Crystal record: Ta5Nb3Ru (Imm2)

This crystal was modelled from Ta8Ru (I4/mmm) by replacing 37.5% of the Ta by Nb in an ordered pattern.

VASP relaxed the cell in r2SCAN, with PBE PAW potentials (Nb_sv, Ru_pv, Ta_pv), a 450 eV cutoff, Gaussian smearing of 0.1 eV. A copy was also relaxed with PBEsol (VASP) and the machine-learned potential PET-OMat-S.

Computing times, on virtual CPUs of a shared Intel Xeon server
Method | k-points | One run
r2SCAN (VASP) | 10×10×10 | not given
r2SCAN (GPAW) | 10×10×10 | 22 min on 8 CPUs
PBEsol (VASP) | 10×10×10 | not given
PET-OMat-S | n/a | under 1 s on 1 CPU
One run is the wall time to compute the 9-atom cell from scratch, at fixed geometry with those k-points, plus any analysis of its bands, orbitals and charges, which differs between methods.

The density of states is a broadened average over interpolated bands, and can be 20% or more from the value at the Fermi level itself.

Orthorhombic, Imm2 (No. 44), with a = 3.268 Å, b = 9.814 Å, c = 9.800 Å
Ru 2a (0, 0, 0.999)
Nb 4d (0, 0.337, 0.663), 2a (0, 0, 0.668)
Ta 4d (0, 0.338, 0.336), 4d (0, 0.333, 0.002), 2a (0, 0, 0.331)

Property | Method and value
Formation energy (eV/atom) | r2SCAN gives −0.133, PBEsol gives −0.117, PET-OMat-S gives −0.122
Volume per atom (Å³) | r2SCAN gives 17.46, PBEsol gives 17.04, PET-OMat-S gives 17.70
Bulk modulus (GPa) | PET-OMat-S gives 197
Density of states within 0.4 eV of E_F (states/eV per atom) | r2SCAN gives 0.98, PBEsol gives 0.99

It has no band gap in r2SCAN, and the states at the Fermi level are mainly Ta d and Nb d.

At 0 K, PET-OMat-S finds no imaginary vibration in a supercell of 36 atoms. Its r2SCAN energy of mixing from Ta8Ru and Nb8Ru in the I4/mmm structure is +6 meV/atom.